Relaxed structures: Y2ScGaC

Superlattices of Y2ScGaC and La2ScGaC were built with (100) interfaces. Each has n planes of Y and then n of La, and n was varied. Each stands free: its atoms and lattice relaxed, so the two kinds of layer share one in-plane lattice. The two pure crystals are given unstrained, in the same structure.

Y2ScGaC (P4/mmm), unstable to distortion according to a learned potential, relaxed in r2SCAN (GPAW):
{"group": "P4/mmm", "cell": {"a": 4.847, "c": 4.503}, "sites": [["C", "1b", 0, 0, 0.5], ["Ga", "1c", 0.5, 0.5, 0], ["Sc", "1a", 0, 0, 0], ["Y", "2e", 0, 0.5, 0.5]]}

LaYScGaC (Pmmm), 1 + 1 superlattice, unstable to distortion according to a learned potential, relaxed in r2SCAN (GPAW):
{"group": "Pmmm", "cell": {"a": 4.527, "b": 4.942, "c": 5.161}, "sites": [["C", "1b", 0.5, 0, 0], ["Ga", "1g", 0, 0.5, 0.5], ["La", "1d", 0.5, 0, 0.5], ["Sc", "1a", 0, 0, 0], ["Y", "1f", 0.5, 0.5, 0]]}

LaYScGaC (Pmm2), 2 + 2 superlattice, unstable to distortion according to a learned potential, relaxed in r2SCAN (GPAW):
{"group": "Pmm2", "cell": {"a": 4.535, "b": 4.939, "c": 10.168}, "sites": [["C", "1c", 0.5, 0, 0.022], ["C", "1c", 0.5, 0, 0.4955], ["Ga", "1b", 0, 0.5, 0.2549], ["Ga", "1b", 0, 0.5, 0.7213], ["La", "1c", 0.5, 0, 0.7467], ["La", "1d", 0.5, 0.5, 0.9824], ["Sc", "1a", 0, 0, 0.0341], ["Sc", "1a", 0, 0, 0.4927], ["Y", "1c", 0.5, 0, 0.2561], ["Y", "1d", 0.5, 0.5, 0.4943]]}

LaYScGaC (Pmmm), 3 + 3 superlattice, relaxed in PBEsol (Quantum ESPRESSO):
{"group": "Pmmm", "cell": {"a": 4.48, "b": 4.926, "c": 14.972}, "sites": [["C", "1b", 0.5, 0, 0], ["C", "2s", 0.5, 0, 0.3185], ["Ga", "1g", 0, 0.5, 0.5], ["Ga", "2r", 0, 0.5, 0.1597], ["La", "1d", 0.5, 0, 0.5], ["La", "2t", 0.5, 0.5, 0.3375], ["Sc", "1a", 0, 0, 0], ["Sc", "2q", 0, 0, 0.3135], ["Y", "1f", 0.5, 0.5, 0], ["Y", "2s", 0.5, 0, 0.1601]]}

LaYScGaC (Pmmm), 3 + 3 superlattice, relaxed in r2SCAN (GPAW):
{"group": "Pmmm", "cell": {"a": 4.525, "b": 5.006, "c": 15.132}, "sites": [["C", "1b", 0.5, 0, 0], ["C", "2s", 0.5, 0, 0.3185], ["Ga", "1g", 0, 0.5, 0.5], ["Ga", "2r", 0, 0.5, 0.1589], ["La", "1d", 0.5, 0, 0.5], ["La", "2t", 0.5, 0.5, 0.3358], ["Sc", "1a", 0, 0, 0], ["Sc", "2q", 0, 0, 0.3131], ["Y", "1f", 0.5, 0.5, 0], ["Y", "2s", 0.5, 0, 0.1598]]}
